Relaxed structures: Hf3TiSSe7

One point defect at a time was put into Hf3TiSSe7: Se vacancy (site 2 of 7); Ti-on-Hf antisite (site 2 of 3); Li interstitial. The perfect cell has 36 atoms. Its lattice was held, and the atoms relaxed.

Hf3TiSSe7 (P3m1), relaxed in r2SCAN+D3(BJ):
{"group": "P3m1", "cell": {"a": 3.691, "c": 24.466}, "sites": [["Hf", "1a", 0, 0, 0.0007], ["Hf", "1a", 0, 0, 0.4981], ["Hf", "1a", 0, 0, 0.7548], ["S", "1c", "2/3", "1/3", 0.8114], ["Se", "1b", "1/3", "2/3", 0.1899], ["Se", "1b", "1/3", "2/3", 0.4334], ["Se", "1b", "1/3", "2/3", 0.6892], ["Se", "1b", "1/3", "2/3", 0.936], ["Se", "1c", "2/3", "1/3", 0.0654], ["Se", "1c", "2/3", "1/3", 0.3089], ["Se", "1c", "2/3", "1/3", 0.5628], ["Ti", "1a", 0, 0, 0.2494]]}

Hf3TiSSe7 (P3m1), relaxed in rVV10:
{"group": "P3m1", "cell": {"a": 3.732, "c": 24.475}, "sites": [["Hf", "1a", 0, 0, 0.0003], ["Hf", "1a", 0, 0, 0.4985], ["Hf", "1a", 0, 0, 0.7551], ["S", "1c", "2/3", "1/3", 0.8123], ["Se", "1b", "1/3", "2/3", 0.1886], ["Se", "1b", "1/3", "2/3", 0.4325], ["Se", "1b", "1/3", "2/3", 0.6881], ["Se", "1b", "1/3", "2/3", 0.9343], ["Se", "1c", "2/3", "1/3", 0.0662], ["Se", "1c", "2/3", "1/3", 0.3102], ["Se", "1c", "2/3", "1/3", 0.5645], ["Ti", "1a", 0, 0, 0.2494]]}

A neutral Se vacancy (site 2 of 7) in Hf3TiSSe7 (P3m1), 36-atom cell, relaxed in r2SCAN+D3(BJ):
{"group": "P31m", "cell": {"a": 6.392, "c": 24.466}, "sites": [["Hf", "3c", 0, 0.6185, 0.0023], ["Hf", "3c", 0, 0.6663, 0.2452], ["Hf", "3c", 0, 0.6667, 0.5019], ["S", "1a", 0, 0, 0.1884], ["S", "2b", "1/3", "2/3", 0.188], ["Se", "1a", 0, 0, 0.4371], ["Se", "1a", 0, 0, 0.6912], ["Se", "2b", "1/3", "2/3", 0.4371], ["Se", "2b", "1/3", "2/3", 0.6912], ["Se", "2b", "1/3", "2/3", 0.9322], ["Se", "3c", 0, 0.3054, 0.0633], ["Se", "3c", 0, 0.3324, 0.8106], ["Se", "3c", 0, 0.3333, 0.3105], ["Se", "3c", 0, 0.3333, 0.5665], ["Ti", "3c", 0, 0.6666, 0.7505]]}

A neutral Se vacancy (site 2 of 7) in Hf3TiSSe7 (P3m1), 36-atom cell, relaxed in rVV10:
{"group": "P31m", "cell": {"a": 6.464, "c": 24.475}, "sites": [["Hf", "3c", 0, 0.6186, 0.0026], ["Hf", "3c", 0, 0.6662, 0.2449], ["Hf", "3c", 0, 0.6667, 0.5015], ["S", "1a", 0, 0, 0.1876], ["S", "2b", "1/3", "2/3", 0.1871], ["Se", "1a", 0, 0, 0.4354], ["Se", "1a", 0, 0, 0.69], ["Se", "2b", "1/3", "2/3", 0.4354], ["Se", "2b", "1/3", "2/3", 0.6901], ["Se", "2b", "1/3", "2/3", 0.931], ["Se", "3c", 0, 0.306, 0.065], ["Se", "3c", 0, 0.3322, 0.8118], ["Se", "3c", 0, 0.3333, 0.3117], ["Se", "3c", 0, 0.3333, 0.5674], ["Ti", "3c", 0, 0.6666, 0.7505]]}

A neutral Ti-on-Hf antisite (site 2 of 3) in Hf3TiSSe7 (P3m1), 36-atom cell, relaxed in r2SCAN+D3(BJ):
{"group": "P31m", "cell": {"a": 6.392, "c": 24.466}, "sites": [["Hf", "1a", 0, 0, 0.2464], ["Hf", "1a", 0, 0, 0.9992], ["Hf", "2b", "1/3", "2/3", 0.2463], ["Hf", "2b", "1/3", "2/3", 0.5019], ["Hf", "2b", "1/3", "2/3", 0.9992], ["S", "3c", 0, 0.3332, 0.1897], ["Se", "3c", 0, 0.3233, 0.4391], ["Se", "3c", 0, 0.3333, 0.9344], ["Se", "3c", 0, 0.3335, 0.6898], ["Se", "3c", 0, 0.6665, 0.3119], ["Se", "3c", 0, 0.6667, 0.0639], ["Se", "3c", 0, 0.6667, 0.809], ["Se", "3c", 0, 0.6762, 0.5652], ["Ti", "1a", 0, 0, 0.5025], ["Ti", "1a", 0, 0, 0.7494], ["Ti", "2b", "1/3", "2/3", 0.7495]]}

A neutral Ti-on-Hf antisite (site 2 of 3) in Hf3TiSSe7 (P3m1), 36-atom cell, relaxed in rVV10:
{"group": "P31m", "cell": {"a": 6.464, "c": 24.475}, "sites": [["Hf", "1a", 0, 0, 0.2459], ["Hf", "1a", 0, 0, 0.9996], ["Hf", "2b", "1/3", "2/3", 0.2458], ["Hf", "2b", "1/3", "2/3", 0.5014], ["Hf", "2b", "1/3", "2/3", 0.9996], ["S", "3c", 0, 0.3332, 0.1887], ["Se", "3c", 0, 0.323, 0.4375], ["Se", "3c", 0, 0.3333, 0.9336], ["Se", "3c", 0, 0.3335, 0.6886], ["Se", "3c", 0, 0.6665, 0.3129], ["Se", "3c", 0, 0.6667, 0.0656], ["Se", "3c", 0, 0.6667, 0.8103], ["Se", "3c", 0, 0.6759, 0.5661], ["Ti", "1a", 0, 0, 0.5029], ["Ti", "1a", 0, 0, 0.7494], ["Ti", "2b", "1/3", "2/3", 0.7495]]}

A neutral Li interstitial in Hf3TiSSe7 (P3m1), 36-atom cell, relaxed in r2SCAN+D3(BJ):
{"group": "P31m", "cell": {"a": 6.392, "c": 24.466}, "sites": [["Hf", "1a", 0, 0, 0.2398], ["Hf", "1a", 0, 0, 0.5076], ["Hf", "1a", 0, 0, 0.998], ["Hf", "2b", "1/3", "2/3", 0.2418], ["Hf", "2b", "1/3", "2/3", 0.5056], ["Hf", "2b", "1/3", "2/3", 0.998], ["Li", "1a", 0, 0, 0.3741], ["S", "3c", 0, 0.3351, 0.1851], ["Se", "3c", 0, 0.3333, 0.6921], ["Se", "3c", 0, 0.3333, 0.9336], ["Se", "3c", 0, 0.3335, 0.4399], ["Se", "3c", 0, 0.6647, 0.5701], ["Se", "3c", 0, 0.6663, 0.308], ["Se", "3c", 0, 0.6667, 0.0628], ["Se", "3c", 0, 0.6667, 0.8111], ["Ti", "1a", 0, 0, 0.7517], ["Ti", "2b", "1/3", "2/3", 0.7517]]}

A neutral Li interstitial in Hf3TiSSe7 (P3m1), 36-atom cell, relaxed in rVV10:
{"group": "P31m", "cell": {"a": 6.464, "c": 24.475}, "sites": [["Hf", "1a", 0, 0, 0.2389], ["Hf", "1a", 0, 0, 0.5078], ["Hf", "1a", 0, 0, 0.9983], ["Hf", "2b", "1/3", "2/3", 0.2409], ["Hf", "2b", "1/3", "2/3", 0.5057], ["Hf", "2b", "1/3", "2/3", 0.9983], ["Li", "1a", 0, 0, 0.3738], ["S", "3c", 0, 0.3349, 0.1837], ["Se", "3c", 0, 0.3333, 0.9326], ["Se", "3c", 0, 0.3333, 0.6912], ["Se", "3c", 0, 0.3343, 0.4388], ["Se", "3c", 0, 0.6648, 0.5715], ["Se", "3c", 0, 0.6655, 0.3085], ["Se", "3c", 0, 0.6667, 0.0643], ["Se", "3c", 0, 0.6667, 0.8125], ["Ti", "1a", 0, 0, 0.752], ["Ti", "2b", "1/3", "2/3", 0.752]]}
